Relaxed structures: Ta2V2WCr

In Ta2V2WCr, every Cr atom was replaced by Mn, Fe or Mo. Each began in the structure of Ta2V2WCr, and the atoms and the lattice relaxed within its symmetry.

Ta2V2WCr (P4mm), relaxed in vdW-DF3-opt2 (Quantum ESPRESSO):
{"group": "P4mm", "cell": {"a": 3.08, "c": 9.375}, "sites": [["Cr", "1b", 0.5, 0.5, 0.5075], ["Ta", "1a", 0, 0, 0.3417], ["Ta", "1b", 0.5, 0.5, 0.8269], ["V", "1a", 0, 0, 0.6505], ["V", "1b", 0.5, 0.5, 0.1641], ["W", "1a", 0, 0, 0.0093]]}

Ta2V2WCr (P4mm), relaxed in LDA (GPAW):
{"group": "P4mm", "cell": {"a": 3.044, "c": 9.252}, "sites": [["Cr", "1b", 0.5, 0.5, 0.5072], ["Ta", "1a", 0, 0, 0.3418], ["Ta", "1b", 0.5, 0.5, 0.8268], ["V", "1a", 0, 0, 0.6509], ["V", "1b", 0.5, 0.5, 0.1644], ["W", "1a", 0, 0, 0.0089]]}

Ta2V2WCr (P4mm), relaxed in r2SCAN+rVV10 (our DFT code):
{"group": "P4mm", "cell": {"a": 3.082, "c": 9.384}, "sites": [["Cr", "1b", 0.5, 0.5, 0.5078], ["Ta", "1a", 0, 0, 0.3422], ["Ta", "1b", 0.5, 0.5, 0.8279], ["V", "1a", 0, 0, 0.6497], ["V", "1b", 0.5, 0.5, 0.1631], ["W", "1a", 0, 0, 0.0093]]}

Ta2V2WCr (P4mm), relaxed in HISS (our DFT code):
{"group": "P4mm", "cell": {"a": 3.068, "c": 9.453}, "sites": [["Cr", "1b", 0.5, 0.5, 0.5089], ["Ta", "1a", 0, 0, 0.3437], ["Ta", "1b", 0.5, 0.5, 0.8286], ["V", "1a", 0, 0, 0.6453], ["V", "1b", 0.5, 0.5, 0.1613], ["W", "1a", 0, 0, 0.0121]]}

Ta2V2WMn (P4mm), relaxed in PBEsol (our DFT code):
{"group": "P4mm", "cell": {"a": 3.053, "c": 9.329}, "sites": [["Mn", "1b", 0.5, 0.5, 0.5054], ["Ta", "1a", 0, 0, 0.3428], ["Ta", "1b", 0.5, 0.5, 0.8265], ["V", "1a", 0, 0, 0.6505], ["V", "1b", 0.5, 0.5, 0.166], ["W", "1a", 0, 0, 0.0088]]}

Ta2V2WMn (P4mm), relaxed in r2SCAN+rVV10 (our DFT code):
{"group": "P4mm", "cell": {"a": 3.061, "c": 9.389}, "sites": [["Mn", "1b", 0.5, 0.5, 0.5054], ["Ta", "1a", 0, 0, 0.3434], ["Ta", "1b", 0.5, 0.5, 0.8274], ["V", "1a", 0, 0, 0.6495], ["V", "1b", 0.5, 0.5, 0.1653], ["W", "1a", 0, 0, 0.009]]}

Ta2V2WMn (P4mm), relaxed in HISS (our DFT code):
{"group": "P4mm", "cell": {"a": 3.05, "c": 9.469}, "sites": [["Mn", "1b", 0.5, 0.5, 0.5064], ["Ta", "1a", 0, 0, 0.3435], ["Ta", "1b", 0.5, 0.5, 0.8289], ["V", "1a", 0, 0, 0.6454], ["V", "1b", 0.5, 0.5, 0.1641], ["W", "1a", 0, 0, 0.0117]]}

Ta2V2WFe (P4mm), spin-polarized, relaxed in PBEsol (our DFT code):
{"group": "P4mm", "cell": {"a": 3.064, "c": 9.247}, "sites": [["Fe", "1b", 0.5, 0.5, 0.5041], ["Ta", "1a", 0, 0, 0.3427], ["Ta", "1b", 0.5, 0.5, 0.8255], ["V", "1a", 0, 0, 0.6523], ["V", "1b", 0.5, 0.5, 0.1673], ["W", "1a", 0, 0, 0.008]]}

Ta2V2WFe (P4mm), spin-polarized, relaxed in r2SCAN+rVV10 (our DFT code) (doubtful):
{"group": "P4mm", "cell": {"a": 3.091, "c": 9.326}, "sites": [["Fe", "1b", 0.5, 0.5, 0.505], ["Ta", "1a", 0, 0, 0.3406], ["Ta", "1b", 0.5, 0.5, 0.8273], ["V", "1a", 0, 0, 0.6531], ["V", "1b", 0.5, 0.5, 0.1658], ["W", "1a", 0, 0, 0.0082]]}

Ta2V2WMo (P4mm), relaxed in PBEsol (our DFT code):
{"group": "P4mm", "cell": {"a": 3.119, "c": 9.44}, "sites": [["Mo", "1b", 0.5, 0.5, 0.5069], ["Ta", "1a", 0, 0, 0.3338], ["Ta", "1b", 0.5, 0.5, 0.8321], ["V", "1a", 0, 0, 0.6586], ["V", "1b", 0.5, 0.5, 0.1605], ["W", "1a", 0, 0, 0.0081]]}

Ta2V2WMo (P4mm), relaxed in vdW-DF3-opt2 (Quantum ESPRESSO):
{"group": "P4mm", "cell": {"a": 3.13, "c": 9.474}, "sites": [["Mo", "1b", 0.5, 0.5, 0.507], ["Ta", "1a", 0, 0, 0.3335], ["Ta", "1b", 0.5, 0.5, 0.8319], ["V", "1a", 0, 0, 0.6588], ["V", "1b", 0.5, 0.5, 0.1607], ["W", "1a", 0, 0, 0.0081]]}

Ta2V2WMo (P4mm), relaxed in LDA (GPAW):
{"group": "P4mm", "cell": {"a": 3.094, "c": 9.355}, "sites": [["Mo", "1b", 0.5, 0.5, 0.5067], ["Ta", "1a", 0, 0, 0.3334], ["Ta", "1b", 0.5, 0.5, 0.8319], ["V", "1a", 0, 0, 0.6592], ["V", "1b", 0.5, 0.5, 0.161], ["W", "1a", 0, 0, 0.0077]]}

Ta2V2WMo (P4mm), relaxed in r2SCAN+rVV10 (our DFT code):
{"group": "P4mm", "cell": {"a": 3.131, "c": 9.487}, "sites": [["Mo", "1b", 0.5, 0.5, 0.5072], ["Ta", "1a", 0, 0, 0.3341], ["Ta", "1b", 0.5, 0.5, 0.8327], ["V", "1a", 0, 0, 0.6579], ["V", "1b", 0.5, 0.5, 0.1597], ["W", "1a", 0, 0, 0.0084]]}

Ta2V2WMo (P4mm), relaxed in HSE06 (our DFT code):
{"group": "P4mm", "cell": {"a": 3.131, "c": 9.512}, "sites": [["Mo", "1b", 0.5, 0.5, 0.5085], ["Ta", "1a", 0, 0, 0.3343], ["Ta", "1b", 0.5, 0.5, 0.8323], ["V", "1a", 0, 0, 0.656], ["V", "1b", 0.5, 0.5, 0.1585], ["W", "1a", 0, 0, 0.0104]]}

Ta2V2WMo (P4mm), relaxed in HISS (our DFT code):
{"group": "P4mm", "cell": {"a": 3.122, "c": 9.51}, "sites": [["Mo", "1b", 0.5, 0.5, 0.5093], ["Ta", "1a", 0, 0, 0.3338], ["Ta", "1b", 0.5, 0.5, 0.8318], ["V", "1a", 0, 0, 0.6553], ["V", "1b", 0.5, 0.5, 0.1583], ["W", "1a", 0, 0, 0.0114]]}

Ta2V2WMo (P4mm), held on the lattice of Ta2V2WCr, relaxed in r2SCAN (our DFT code):
{"group": "P4mm", "cell": {"a": 3.09, "c": 9.409}, "sites": [["Mo", "1b", 0.5, 0.5, 0.5074], ["Ta", "1a", 0, 0, 0.3335], ["Ta", "1b", 0.5, 0.5, 0.8318], ["V", "1a", 0, 0, 0.6583], ["V", "1b", 0.5, 0.5, 0.1605], ["W", "1a", 0, 0, 0.0086]]}

Ta2V2WMo (P4mm), held on the lattice of Ta2V2WCr, relaxed in PBEsol (our DFT code):
{"group": "P4mm", "cell": {"a": 3.07, "c": 9.34}, "sites": [["Mo", "1b", 0.5, 0.5, 0.5071], ["Ta", "1a", 0, 0, 0.333], ["Ta", "1b", 0.5, 0.5, 0.8311], ["V", "1a", 0, 0, 0.6591], ["V", "1b", 0.5, 0.5, 0.1614], ["W", "1a", 0, 0, 0.0083]]}

Ta2V2WMo (P4mm), held on the lattice of Ta2V2WCr, relaxed in r2SCAN+rVV10 (our DFT code):
{"group": "P4mm", "cell": {"a": 3.082, "c": 9.384}, "sites": [["Mo", "1b", 0.5, 0.5, 0.5074], ["Ta", "1a", 0, 0, 0.3333], ["Ta", "1b", 0.5, 0.5, 0.8316], ["V", "1a", 0, 0, 0.6584], ["V", "1b", 0.5, 0.5, 0.1606], ["W", "1a", 0, 0, 0.0086]]}

Ta2V2WMo (P4mm), held on the lattice of Ta2V2WCr, relaxed in HISS (our DFT code):
{"group": "P4mm", "cell": {"a": 3.068, "c": 9.451}, "sites": [["Mo", "1b", 0.5, 0.5, 0.5095], ["Ta", "1a", 0, 0, 0.3332], ["Ta", "1b", 0.5, 0.5, 0.8308], ["V", "1a", 0, 0, 0.6556], ["V", "1b", 0.5, 0.5, 0.1594], ["W", "1a", 0, 0, 0.0116]]}
